Relaxed structures: Li2H4O2BrI

In Li2H4O2BrI, one O atom in 8 (site 1 of 2) was replaced by N or S. All runs used one cell of 40 atoms, in which the atoms and the lattice relaxed.

Li2H4O2BrI (Pmm2), relaxed in PBEsol (Quantum ESPRESSO):
{"group": "Pmm2", "cell": {"a": 4.188, "b": 6.174, "c": 5.292}, "sites": [["Br", "1d", 0.5, 0.5, 0.7531], ["H", "2e", 0.1858, 0, 0.6461], ["H", "2f", 0.1861, 0.5, 0.3777], ["I", "1c", 0.5, 0, 0.2649], ["Li", "2g", 0, 0.2579, 0.9993], ["O", "1a", 0, 0, 0.7667], ["O", "1b", 0, 0.5, 0.2585]]}

N substituting for O (site 1 of 2) in Li2H4O2BrI (Pmm2), 1 in 8, spin-polarized, relaxed in PBEsol (Quantum ESPRESSO):
{"group": "Imm2", "cell": {"a": 8.376, "b": 12.142, "c": 10.819}, "sites": [["Br", "8e", 0.2443, 0.2413, 0.6237], ["H", "4c", 0.093, 0.5, 0.6773], ["H", "4c", 0.093, 0.5, 0.1798], ["H", "4c", 0.0932, 0, 0.177], ["H", "4c", 0.0977, 0, 0.6779], ["H", "8e", 0.0928, 0.2479, 0.8153], ["H", "8e", 0.0931, 0.2558, 0.3081], ["I", "4c", 0.2453, 0.5, 0.3778], ["I", "4c", 0.2466, 0.5, 0.8628], ["Li", "4d", 0, 0.1232, 0.4821], ["Li", "4d", 0, 0.1253, 0.9976], ["Li", "4d", 0, 0.3704, 0.5026], ["Li", "4d", 0, 0.3705, 0.0039], ["N", "2a", 0, 0, 0.6176], ["O", "2a", 0, 0, 0.1185], ["O", "2b", 0, 0.5, 0.1211], ["O", "2b", 0, 0.5, 0.6185], ["O", "4d", 0, 0.249, 0.8736], ["O", "4d", 0, 0.252, 0.3661]]}

N substituting for O (site 1 of 2) in Li2H4O2BrI (Pmm2), 1 in 8, spin-polarized, relaxed in r2SCAN (VASP):
{"group": "Imm2", "cell": {"a": 8.384, "b": 12.153, "c": 11.092}, "sites": [["Br", "8e", 0.2461, 0.2425, 0.3822], ["H", "4c", 0.0914, 0.5, 0.8263], ["H", "4c", 0.0914, 0.5, 0.3263], ["H", "4c", 0.0916, 0, 0.8276], ["H", "4c", 0.0962, 0, 0.323], ["H", "8e", 0.0914, 0.2482, 0.1798], ["H", "8e", 0.0915, 0.2569, 0.6861], ["I", "4c", 0.2456, 0.5, 0.6218], ["I", "4c", 0.2479, 0.5, 0.1367], ["Li", "4d", 0, 0.1246, 0.5179], ["Li", "4d", 0, 0.1274, 0.9999], ["Li", "4d", 0, 0.3698, 0.4959], ["Li", "4d", 0, 0.3707, 0.9977], ["N", "2a", 0, 0, 0.3805], ["O", "2a", 0, 0, 0.8827], ["O", "2b", 0, 0.5, 0.3815], ["O", "2b", 0, 0.5, 0.8815], ["O", "4d", 0, 0.2492, 0.1252], ["O", "4d", 0, 0.2525, 0.6317]]}

S substituting for O (site 1 of 2) in Li2H4O2BrI (Pmm2), 1 in 8, relaxed in PBEsol (Quantum ESPRESSO):
40
Lattice="8.7116 0.1516 -0.001 4.2438 -6.1682 -5.354 -4.2425 6.1685 -5.3533" pbc="T T T"
O 4.35 0.078 -9.488
O 8.707 0.157 -9.433
H 0.777 -0.029 -8.801
H 3.581 -0.043 -8.846
H 5.119 0.2 -8.846
H 7.924 0.191 -8.803
H 9.321 -3.357 -7.4
H 5.116 -3.087 -7.406
H 3.587 3.247 -7.404
H -0.617 3.507 -7.404
H 3.553 -3.037 -7.311
H 7.863 -2.821 -7.267
H 0.841 2.973 -7.262
H 5.149 3.198 -7.308
I 2.284 0.016 -6.86
I 6.416 0.144 -6.861
O 4.367 -3.07 -6.739
O 8.645 -3.096 -6.703
O 4.334 3.23 -6.736
O 0.057 3.25 -6.702
Li 9.486 -1.762 -5.557
Li -0.784 1.918 -5.553
Li 8.192 -4.558 -5.356
Li 0.504 4.716 -5.358
Li 4.323 -4.545 -5.29
Li 4.467 -1.555 -5.308
Li 4.235 1.714 -5.306
Li 4.378 4.704 -5.288
S 8.705 0.152 -4.34
O 4.351 0.079 -4.068
Br 6.385 -3.083 -3.984
Br 2.397 -3.041 -4.011
Br 2.317 3.242 -3.983
Br 6.308 3.2 -4.01
H 7.742 -0.069 -3.371
H 3.573 0.025 -3.434
H 5.127 0.133 -3.433
H 0.956 0.219 -3.369
I 2.194 -0.063 -1.333
I 6.505 0.219 -1.333
